Relaxed structures: Ta3SBr7

A uniaxial stress strained Ta3SBr7 along [010]. Positive strain is tensile. The atoms and the rest of the lattice relaxed, so that the only stress is the imposed one.

Ta3SBr7 (Cm), relaxed in r2SCAN+D3(BJ) (VASP):
{"group": "Cm", "cell": {"a": 12.281, "b": 7.087, "c": 8.785, "beta": 133.87}, "sites": [["Br", "2a", 0.0643, 0.5, 0.7299], ["Br", "2a", 0.0905, 0, 0.7799], ["Br", "2a", 0.4796, 0, 0.2236], ["Br", "4b", 0.227, 0.2536, 0.2244], ["Br", "4b", 0.3188, 0.2467, 0.7321], ["S", "2a", 0.0019, 0, 0.2743], ["Ta", "2a", 0.0005, 0, 0.0004], ["Ta", "4b", 0.2993, 0.2995, 0.9991]]}

Ta3SBr7 (Cm), relaxed in rev-vdW-DF2 (VASP):
{"group": "Cm", "cell": {"a": 12.287, "b": 7.088, "c": 8.767, "beta": 134.01}, "sites": [["Br", "2a", 0.0626, 0.5, 0.7267], ["Br", "2a", 0.0899, 0, 0.7787], ["Br", "2a", 0.4809, 0, 0.2257], ["Br", "4b", 0.2277, 0.2545, 0.2262], ["Br", "4b", 0.3179, 0.2462, 0.7296], ["S", "2a", 0.0034, 0, 0.2776], ["Ta", "2a", 0.0014, 0, 0.0007], ["Ta", "4b", 0.2989, 0.2984, 0.9991]]}

Ta3SBr7 (Cm), -3% uniaxial strain along [010], relaxed in r2SCAN+D3(BJ) (VASP):
{"group": "Cm", "cell": {"a": 12.374, "b": 6.875, "c": 8.803, "beta": 133.6}, "sites": [["Br", "2a", 0.0656, 0.5, 0.7275], ["Br", "2a", 0.0887, 0, 0.7783], ["Br", "2a", 0.4815, 0, 0.2293], ["Br", "4b", 0.226, 0.2552, 0.2233], ["Br", "4b", 0.3197, 0.2427, 0.7327], ["S", "2a", 0.0009, 0, 0.2737], ["Ta", "2a", 0.0003, 0, 0.0007], ["Ta", "4b", 0.2993, 0.2966, 0.9989]]}

Ta3SBr7 (Cm), -3% uniaxial strain along [010], relaxed in rev-vdW-DF2 (VASP):
{"group": "Cm", "cell": {"a": 12.381, "b": 6.876, "c": 8.782, "beta": 133.71}, "sites": [["Br", "2a", 0.0641, 0.5, 0.7247], ["Br", "2a", 0.0879, 0, 0.7769], ["Br", "2a", 0.483, 0, 0.2315], ["Br", "4b", 0.2266, 0.2561, 0.225], ["Br", "4b", 0.3187, 0.2422, 0.7302], ["S", "2a", 0.0023, 0, 0.277], ["Ta", "2a", 0.0011, 0, 0.0009], ["Ta", "4b", 0.299, 0.2956, 0.9989]]}

Ta3SBr7 (Cm), -1.5% uniaxial strain along [010], relaxed in r2SCAN+D3(BJ) (VASP):
{"group": "Cm", "cell": {"a": 12.328, "b": 6.981, "c": 8.795, "beta": 133.74}, "sites": [["Br", "2a", 0.0649, 0.5, 0.7286], ["Br", "2a", 0.0897, 0, 0.7792], ["Br", "2a", 0.4805, 0, 0.2264], ["Br", "4b", 0.2265, 0.2545, 0.2238], ["Br", "4b", 0.3193, 0.2446, 0.7325], ["S", "2a", 0.0015, 0, 0.274], ["Ta", "2a", 0.0004, 0, 0.0005], ["Ta", "4b", 0.2993, 0.2981, 0.9989]]}

Ta3SBr7 (Cm), -1.5% uniaxial strain along [010], relaxed in rev-vdW-DF2 (VASP):
{"group": "Cm", "cell": {"a": 12.334, "b": 6.982, "c": 8.775, "beta": 133.86}, "sites": [["Br", "2a", 0.0633, 0.5, 0.7256], ["Br", "2a", 0.089, 0, 0.7779], ["Br", "2a", 0.4819, 0, 0.2286], ["Br", "4b", 0.2271, 0.2554, 0.2255], ["Br", "4b", 0.3184, 0.2441, 0.73], ["S", "2a", 0.0029, 0, 0.2773], ["Ta", "2a", 0.0013, 0, 0.0008], ["Ta", "4b", 0.299, 0.297, 0.999]]}

Ta3SBr7 (Cm), +1.5% uniaxial strain along [010], relaxed in r2SCAN+D3(BJ) (VASP):
{"group": "Cm", "cell": {"a": 12.232, "b": 7.193, "c": 8.776, "beta": 133.99}, "sites": [["Br", "2a", 0.0636, 0.5, 0.7315], ["Br", "2a", 0.0911, 0, 0.7803], ["Br", "2a", 0.4789, 0, 0.2206], ["Br", "4b", 0.2278, 0.2524, 0.2252], ["Br", "4b", 0.3181, 0.2492, 0.7315], ["S", "2a", 0.0024, 0, 0.2746], ["Ta", "2a", 0.0006, 0, 0.0002], ["Ta", "4b", 0.2993, 0.3007, 0.9993]]}

Ta3SBr7 (Cm), +1.5% uniaxial strain along [010], relaxed in rev-vdW-DF2 (VASP):
{"group": "Cm", "cell": {"a": 12.238, "b": 7.195, "c": 8.76, "beta": 134.15}, "sites": [["Br", "2a", 0.0618, 0.5, 0.7282], ["Br", "2a", 0.0907, 0, 0.7793], ["Br", "2a", 0.4803, 0, 0.2227], ["Br", "4b", 0.2284, 0.2533, 0.227], ["Br", "4b", 0.3171, 0.2486, 0.729], ["S", "2a", 0.0039, 0, 0.2779], ["Ta", "2a", 0.0015, 0, 0.0006], ["Ta", "4b", 0.2989, 0.2996, 0.9993]]}

Ta3SBr7 (Cm), +3% uniaxial strain along [010], relaxed in r2SCAN+D3(BJ) (VASP):
{"group": "Cm", "cell": {"a": 12.182, "b": 7.3, "c": 8.752, "beta": 134.0}, "sites": [["Br", "2a", 0.2608, 0, 0.7823], ["Br", "2a", 0.311, 0, 0.2195], ["Br", "2a", 0.3295, 0.5, 0.2666], ["Br", "4b", 0.0026, 0.2509, 0.7739], ["Br", "4b", 0.0865, 0.2481, 0.2693], ["S", "2a", 0.228, 0.5, 0.7251], ["Ta", "2a", 0.0006, 0, 0], ["Ta", "4b", 0.2998, 0.3019, 0.0005]]}

Ta3SBr7 (Cm), +3% uniaxial strain along [010], relaxed in rev-vdW-DF2 (VASP):
{"group": "Cm", "cell": {"a": 12.188, "b": 7.301, "c": 8.729, "beta": 134.13}, "sites": [["Br", "2a", 0.26, 0, 0.7802], ["Br", "2a", 0.3115, 0, 0.2204], ["Br", "2a", 0.3312, 0.5, 0.27], ["Br", "4b", 0.0014, 0.2519, 0.7721], ["Br", "4b", 0.088, 0.2487, 0.2718], ["S", "2a", 0.2262, 0.5, 0.7218], ["Ta", "2a", 0.0011, 0, 0.9996], ["Ta", "4b", 0.2995, 0.3007, 0.0005]]}

Ta3SBr7 (Cm), +3% uniaxial strain along [010], other dimensions held, relaxed in r2SCAN+D3(BJ) (VASP):
{"group": "Cm", "cell": {"a": 12.281, "b": 7.3, "c": 8.786, "beta": 133.87}, "sites": [["Br", "2a", 0.0659, 0.5, 0.7351], ["Br", "2a", 0.093, 0, 0.7824], ["Br", "2a", 0.4766, 0, 0.2167], ["Br", "4b", 0.2267, 0.2508, 0.2237], ["Br", "4b", 0.3189, 0.2517, 0.7327], ["S", "2a", 0.001, 0, 0.2731], ["Ta", "2a", 0.0001, 0, 0.9999], ["Ta", "4b", 0.2997, 0.3021, 0.9997]]}

Ta3SBr7 (Cm), +3% uniaxial strain along [010], other dimensions held, relaxed in rev-vdW-DF2 (VASP):
{"group": "Cm", "cell": {"a": 12.287, "b": 7.301, "c": 8.767, "beta": 134.01}, "sites": [["Br", "2a", 0.0642, 0.5, 0.7318], ["Br", "2a", 0.0928, 0, 0.7817], ["Br", "2a", 0.4778, 0, 0.2187], ["Br", "4b", 0.2272, 0.2517, 0.2254], ["Br", "4b", 0.318, 0.2512, 0.7302], ["S", "2a", 0.0023, 0, 0.2763], ["Ta", "2a", 0.001, 0, 0.0002], ["Ta", "4b", 0.2993, 0.3008, 0.9996]]}
